Relaxed structures: LaSb

One point defect at a time was put into LaSb: Sb vacancy; La vacancy; H interstitial. The perfect cell has 32 atoms. Its lattice was held, and the atoms relaxed.

A neutral Sb vacancy in LaSb (Fm-3m), 32-atom cell, relaxed in PBEsol (VASP):
{"group": "Im-3m", "cell": {"a": 12.904}, "sites": [["La", "8c", 0.25, 0.25, 0.25], ["La", "12d", 0, 0.25, 0.5], ["La", "12e", 0, 0, 0.2554], ["Sb", "6b", 0, 0, 0.5], ["Sb", "24h", 0, 0.2489, 0.2489]]}

A neutral La vacancy in LaSb (Fm-3m), 32-atom cell, relaxed in PBEsol (VASP):
{"group": "Im-3m", "cell": {"a": 12.904}, "sites": [["La", "6b", 0, 0, 0.5], ["La", "24h", 0, 0.2488, 0.2488], ["Sb", "8c", 0.25, 0.25, 0.25], ["Sb", "12d", 0, 0.25, 0.5], ["Sb", "12e", 0, 0, 0.2516]]}

A neutral H interstitial in LaSb (Fm-3m), 32-atom cell, relaxed in PBEsol (VASP):
{"group": "I-43m", "cell": {"a": 12.904}, "sites": [["H", "2a", 0, 0, 0], ["La", "8c", 0.1178, 0.1178, 0.1178], ["La", "24g", 0.1215, 0.3741, 0.3741], ["Sb", "8c", 0.1319, 0.1319, 0.8681], ["Sb", "24g", 0.1243, 0.1243, 0.3711]]}
